Monoclinic Cu2In2S3Te from first principles

The starting structure is a calculated one from the Open Quantum Materials Database.

We optimised the atoms and lattice with plane-wave HSE06 in VASP, keeping the symmetry. For comparison we relaxed it with r2SCAN (VASP) and the machine-learned potential MACE-MPA-0+D3(BJ).

Computing times, on virtual CPUs of a shared Intel Xeon server
Method | k-points | One run
HSE06 (VASP) | 3×3×3 | 6.2 min on 16 CPUs
r2SCAN (VASP) | 5×5×5 | 3.4 min on 8 CPUs
TASK (VASP) | 5×5×5 | 25 min on 4 CPUs
PBE0 (VASP) | 3×3×3 | 3.2 min on 16 CPUs
MACE-MPA-0+D3(BJ) | n/a | under 1 s on 1 CPU
One run is the wall time to compute the 8-atom cell from scratch, at fixed geometry with those k-points, plus any analysis of its bands, orbitals and charges, which differs between methods. Semilocal runs correct the energies, forces and stresses of HSE06 (VASP) for a coarse k-mesh, and a single run's time leaves them out.

Spin-orbit coupling is left out of the properties listed below, though the crystal holds Te. The formation energy's elemental references include the S8 molecule. The HSE06 k-mesh is coarse, which can put its gap about 0.05 eV off.

The crystal is monoclinic (C2). Its primitive cell in JSON:
{"lattice_angstrom": [[6.4376, -2.8697, -0.0189], [6.4376, 2.8697, -0.0189], [-2.5469, 0.0, 5.1277]], "species": ["S", "S", "S", "Cu", "Cu", "In", "In", "Te"], "fractional": [[0.7956, 0.2044, 0.5], [0.5236, 0.9766, 0.7347], [0.0234, 0.4764, 0.2653], [0.1393, 0.1362, 0.4139], [0.8638, 0.8607, 0.5861], [0.668, 0.5905, 0.8652], [0.4095, 0.332, 0.1348], [0.2352, 0.7648, 0.0]]}

At 0 K, MACE-MPA-0+D3(BJ) finds no imaginary vibration in a supercell of 64 atoms.

Method | Band gap (eV) | Formation energy (eV/atom) | Volume per atom (Å³) | Bulk modulus (GPa)
HSE06 | 1.18 | −0.548 | 23.65 | n/a
r2SCAN | 0.36 | −0.551 | 23.24 | n/a
MACE-MPA-0+D3(BJ) | n/a | −0.434 | 23.03 | 63

In HSE06 the gap is direct; the valence edge is mainly Cu d and S p. PBE0 typically makes a semiconductor's gap 0.5 eV too wide. The hybrid PBE0 in the program VASP disagrees on the band gap, giving 1.80 eV. LDA in the program VASP disagrees on the band gap, giving 0.03 eV.